La2IrNi4Sb3 (P-4m2)

The starting structure is a calculated one from the Alexandria database (agm004531464).

How was it computed?
r2SCAN: meta-GGA DFT (our DFT code), gave the structure
PET-OMat-S: machine-learned potential, relaxed for itself
HSE06: hybrid DFT (our DFT code), relaxed for itself

Computing times, on virtual CPUs of a shared AMD EPYC server
Method | k-points | One run
r2SCAN (our DFT code) | 8×8×3 | 87 s on 1 CPU
r2SCAN (VASP) | 8×8×3 | not given
r2SCAN+rVV10 (our DFT code) | 8×8×3 | 66 s on 1 CPU
HSE06 (our DFT code) | 8×8×3 | 69 s on 8 CPUs
PET-OMat-S | n/a | under 1 s on 1 CPU
PBEsol+DMFT (w2dynamics) | 8×8×4 | not given
One run is the wall time to compute the 10-atom cell from scratch, at fixed geometry with those k-points, plus any analysis of its bands, orbitals and charges, which differs between methods. DMFT's k-points and times are for primitive cells, which can have fewer atoms, and one run covers its bands and all the iterations of its loop.

The properties listed below are for a state with no moment on Ni. HSE06 tends to make a metal's bands too wide and its moments too large, so a GGA is often nearer to measurement. The density of states is a broadened average over interpolated bands, and can be 20% or more from the value at the Fermi level itself. The k-mesh alone can make changes of about 3% in the density of states, so its trend here is hardly resolved.

Where are the atoms?
The crystal is tetragonal (P-4m2). Its primitive cell in POSCAR format:
La2IrNi4Sb3
1.0
0 4.3377 0
-4.3377 0 0
0 0 10.2341
Ni Sb La Ir
4 3 2 1
Direct
0 0 0
0.5 0.5 0
0.5 0 0.6263
0 0.5 0.3737
0 0 0.5
0.5 0 0.8731
0 0.5 0.1269
0.5 0 0.2533
0 0.5 0.7467
0.5 0.5 0.5

What is known of its stability?
At 0 K, PBEsol in our DFT code finds a vibration that is very soft or unstable.

What does the calculation predict?
Property | Method and value
Formation energy (eV/atom) | r2SCAN gives −0.609, PET-OMat-S gives −0.578, HSE06 gives −0.657
Density of states within 0.4 eV of E_F (states/eV per atom) | r2SCAN gives 0.87, HSE06 gives 0.61